Relaxed structures: Ge2Si

One point defect at a time was put into Ge2Si: Si vacancy; Ge vacancy. The perfect cell has 30 atoms. Its lattice was held, and the atoms relaxed.

Ge2Si (I41/amd), relaxed in r2SCAN (VASP):
{"group": "I4_1/amd", "origin": 2, "cell": {"a": 3.952, "c": 16.731}, "sites": [["Ge", "8e", 0, 0.25, 0.2069], ["Si", "4a", 0, 0.25, 0.875]]}

Ge2Si (I41/amd), relaxed in SCAN (GPAW):
{"group": "I4_1/amd", "origin": 2, "cell": {"a": 3.951, "c": 16.73}, "sites": [["Ge", "8e", 0, 0.25, 0.2069], ["Si", "4a", 0, 0.25, 0.875]]}

A neutral Si vacancy in Ge2Si (I41/amd), 30-atom cell, relaxed in r2SCAN (VASP):
{"group": "I-4", "cell": {"a": 8.836, "c": 16.731}, "sites": [["Ge", "4e", 0, 0, 0.1677], ["Ge", "4f", 0, 0.5, 0.0812], ["Ge", "8g", 0.0914, 0.6802, 0.6791], ["Ge", "8g", 0.0947, 0.2037, 0.5847], ["Ge", "8g", 0.0984, 0.7008, 0.3324], ["Ge", "8g", 0.0985, 0.2052, 0.9159], ["Si", "2b", 0, 0, 0.5], ["Si", "8g", 0.1029, 0.7005, 0.0001], ["Si", "8g", 0.1043, 0.1988, 0.2503]]}

A neutral Si vacancy in Ge2Si (I41/amd), 30-atom cell, relaxed in PBEsol (GPAW):
{"group": "I-4", "cell": {"a": 8.859, "c": 16.763}, "sites": [["Ge", "4e", 0, 0, 0.1679], ["Ge", "4f", 0, 0.5, 0.0809], ["Ge", "8g", 0.0865, 0.6691, 0.6834], ["Ge", "8g", 0.0916, 0.2047, 0.5857], ["Ge", "8g", 0.0974, 0.7021, 0.3325], ["Ge", "8g", 0.0985, 0.2072, 0.9151], ["Si", "2b", 0, 0, 0.5], ["Si", "8g", 0.1042, 0.701, 0], ["Si", "8g", 0.1077, 0.1981, 0.251]]}

A neutral Ge vacancy in Ge2Si (I41/amd), 30-atom cell, relaxed in r2SCAN (VASP):
29
Lattice="3.9517 7.9034 0 7.9034 -3.9517 0 -1.9758 5.9275 -8.3653" pbc="T T T"
Ge 1.976 3.952 -7.007
Ge 5.976 3.955 -7.022
Ge 1.97 7.933 -7.027
Ge 5.934 7.874 -7.027
Ge 1.928 11.851 -7.022
Ge 1.961 5.953 -5.572
Ge 5.942 9.854 -5.572
Ge 5.928 1.976 -5.53
Ge 5.899 5.909 -5.536
Ge 2.005 9.898 -5.536
Si 7.922 1.949 -4.163
Si 3.933 2.002 -4.163
Si 3.909 5.9 -4.153
Si 7.903 5.928 -4.185
Si 3.994 9.907 -4.153
Ge 4.015 0.003 -2.814
Ge 7.84 3.948 -2.814
Ge 3.952 7.903 -2.812
Ge 8.256 0.012 -2.722
Ge 3.599 3.94 -2.722
Ge 6.08 -0.019 -1.397
Ge 2.004 0.09 -1.352
Ge 9.851 3.862 -1.352
Ge 5.775 3.971 -1.397
Si 9.857 1.783 -0.064
Si 1.998 2.169 -0.064
Si 5.948 -2.008 -0.001
Si 5.928 1.976 -0.02
Si 5.907 5.96 -0.001

A neutral Ge vacancy in Ge2Si (I41/amd), 30-atom cell, relaxed in PBEsol (GPAW):
29
Lattice="3.9619 7.9238 0 7.9238 -3.9619 0 -1.981 5.9429 -8.3813" pbc="T T T"
Si 3.985 3.917 -8.38
Si 3.939 11.93 -8.38
Ge 6.028 3.968 -7.067
Ge 5.967 7.883 -7.053
Ge 1.957 7.965 -7.053
Ge 1.896 11.88 -7.067
Ge 1.981 3.962 -7.009
Ge 5.943 1.981 -5.554
Ge 1.958 5.977 -5.575
Ge 5.965 9.871 -5.575
Ge 5.9 5.911 -5.548
Ge 2.024 9.937 -5.548
Si 7.936 1.924 -4.153
Si 3.949 2.038 -4.153
Si 7.924 5.943 -4.205
Si 3.908 5.892 -4.134
Si 4.016 9.956 -4.134
Ge 4.031 0.007 -2.826
Ge 7.855 3.954 -2.826
Ge 3.962 7.924 -2.813
Ge 3.523 3.943 -2.632
Ge 0.439 3.981 -2.632
Ge 6.102 -0.026 -1.403
Ge 5.783 3.988 -1.403
Ge 2.018 0.114 -1.345
Ge 9.868 3.848 -1.345
Si 9.865 1.676 -0.163
Si 2.02 2.286 -0.163
Si 5.943 1.981 -0.016

A neutral Ge vacancy in Ge2Si (I41/amd), 30-atom cell, relaxed in SCAN (GPAW):
29
Lattice="3.9514 7.9027 0 7.9027 -3.9514 0 -1.9757 5.9271 -8.3651" pbc="T T T"
Ge 1.976 3.951 -7.006
Ge 5.984 3.955 -7.028
Ge 1.968 7.935 -7.028
Ge 5.935 7.871 -7.028
Ge 1.919 11.851 -7.028
Ge 1.959 5.954 -5.572
Ge 5.944 9.852 -5.572
Ge 5.927 1.976 -5.531
Ge 5.895 5.905 -5.535
Ge 2.008 9.9 -5.535
Si 7.921 1.945 -4.159
Si 3.933 2.006 -4.159
Si 7.903 5.927 -4.186
Si 3.903 5.895 -4.147
Si 4 9.911 -4.147
Ge 4.021 0.003 -2.814
Ge 7.833 3.949 -2.814
Ge 3.951 7.903 -2.811
Ge 8.282 0.016 -2.7
Ge 3.572 3.936 -2.7
Ge 6.086 -0.019 -1.398
Ge 2.008 0.086 -1.353
Ge 9.846 3.866 -1.353
Ge 5.768 3.971 -1.398
Si 9.85 1.775 -0.085
Si 2.004 2.176 -0.085
Si 5.949 -2.007 0
Si 5.927 1.976 -0.02
Si 5.905 5.959 0
